Relaxed structures: Al4SbAs3

In Al4SbAs3, a fraction x of the Al atoms was replaced by Ga. Every composition used one cell of 8 atoms with 4 of these sites, and the atoms and the lattice relaxed.

Al3GaSbAs3 (R3m), relaxed in PBE (GPAW):
{"group": "R3m", "cell": {"a": 8.297, "c": 10.144}, "sites": [["Al", "9b", 0.0128, 0.5064, 0.9977], ["As", "9b", 0.1671, 0.3342, 0.0842], ["Ga", "3a", 0, 0, 0.0063], ["Sb", "3a", 0, 0, 0.748]]}
